Computed properties of CuAuCdGeS3Te (P1)

This crystal was modelled from Cu2CdGeS3Te (Cm) by replacing 50% of the Cu by Au in an ordered pattern.

We optimised the atoms and lattice with plane-wave r2SCAN in our DFT code. We then ran the hybrid HSE06 (VASP) on the result. For comparison we relaxed it with PBEsol (our DFT code).

Computing times, on virtual CPUs of a shared Intel Xeon server
Method | k-points | One run
r2SCAN (our DFT code) | 8×8×8 | 4.4 min on 8 CPUs
PBEsol (our DFT code) | 8×8×8 | 5.5 min on 6 CPUs
RS-DDH (our DFT code) | 5×5×4 | 6.6 min on 2 CPUs
HSE06 (VASP) | 3×3×3 | not given
One run is the wall time to compute the 8-atom cell from scratch, at fixed geometry with those k-points, plus any analysis of its bands, orbitals and charges, which differs between methods. One run of RS-DDH (our DFT code) leaves out the run for its permittivity. Semilocal runs correct the energies, forces and stresses of HSE06 (VASP) for a coarse k-mesh, and a single run's time leaves them out.

Spin-orbit coupling is left out of the properties listed below, though the crystal holds Te. The formation energy's elemental references include the S8 molecule. The HSE06 k-mesh is coarse, which can put its gap about 0.05 eV off.

{"space_group": "P1 (No. 1)", "abc_angstrom": [5.816, 5.827, 6.743], "angles": [114.73, 113.55, 91.08], "sites": [["S", "1a", 0.8345, 0.8434, 0.7072], ["S", "1a", 0.6784, 0.1399, 0.2383], ["S", "1a", 0.0722, 0.6097, 0.2128], ["Au", "1a", 0.2513, 0.1132, 0.9836], ["Cu", "1a", 0.7772, 0.7728, 0.9968], ["Ge", "1a", 0.9745, 0.5288, 0.4705], ["Cd", "1a", 0.4546, 0.0033, 0.4539], ["Te", "1a", 0.3499, 0.4309, 0.7716]]}

Band gap (eV): r2SCAN gives 0.55, HSE06 gives 1.08, PBEsol gives 0.27
Formation energy (eV/atom): r2SCAN gives −0.337, PBEsol gives −0.255
Volume per atom (Å³): r2SCAN gives 23.18, PBEsol gives 22.36
Harmonic-mean electron mass (m_e): r2SCAN gives 0.245, HSE06 gives 0.235

In r2SCAN the valence edge is mainly Te p, S p and Cu d. In GPAW, PBEsol gives a band gap of 0.16 eV (while in our DFT code it gives 0.27 eV).

At 0 K, r2SCAN finds no imaginary vibration at the zone centre.